Crystal record: Hf4N5 (C2/m)

This crystal was derived from Zr4N5 (C2/m) by replacing Zr by Hf.

Structure relaxed by r2SCAN in our DFT code. Relaxed separately: the machine-learned potential MACE-MPA-0.

Computing times, on virtual CPUs of a shared AMD EPYC server
Method | k-points | One run
r2SCAN (our DFT code) | 11×11×11 | 2.5 min on 2 CPUs
r2SCAN (VASP) | 11×11×11 | not given
r2SCAN+SOC (our DFT code) | 11×11×11 | 1.7 min on 8 CPUs
HSE06 (our DFT code) | 10×10×10 | 61 s on 16 CPUs
MACE-MPA-0 | n/a | under 1 s on 1 CPU
One run is the wall time to compute the 9-atom cell from scratch, at fixed geometry with those k-points, plus any analysis of its bands, orbitals and charges, which differs between methods.

The density of states is a broadened average over interpolated bands, and can be 20% or more from the value at the Fermi level itself.

{"space_group": "C2/m (No. 12)", "abc_angstrom": [10.638, 3.182, 8.004], "angles": [90, 122.16, 90], "sites": [["N", "2a", 0, 0, 0], ["N", "4i", 0.8025, 0, 0.1896], ["N", "4i", 0.3778, 0, 0.6218], ["Hf", "4i", 0.2311, 0, 0.3172], ["Hf", "4i", 0.4149, 0, 0.1167]]}

Formation energy (eV/atom): r2SCAN gives −1.900, MACE-MPA-0 gives −1.821
Volume per atom (Å³): r2SCAN gives 12.74, MACE-MPA-0 gives 12.76
Bulk modulus (GPa): MACE-MPA-0 gives 203
Density of states at E_F (states/eV per atom): r2SCAN gives 0.17

It has no band gap in r2SCAN, and the states at the Fermi level are mainly Hf d. It has none in HSE06 either.

At 0 K, MACE-MPA-0 finds no imaginary vibration in a supercell of 72 atoms.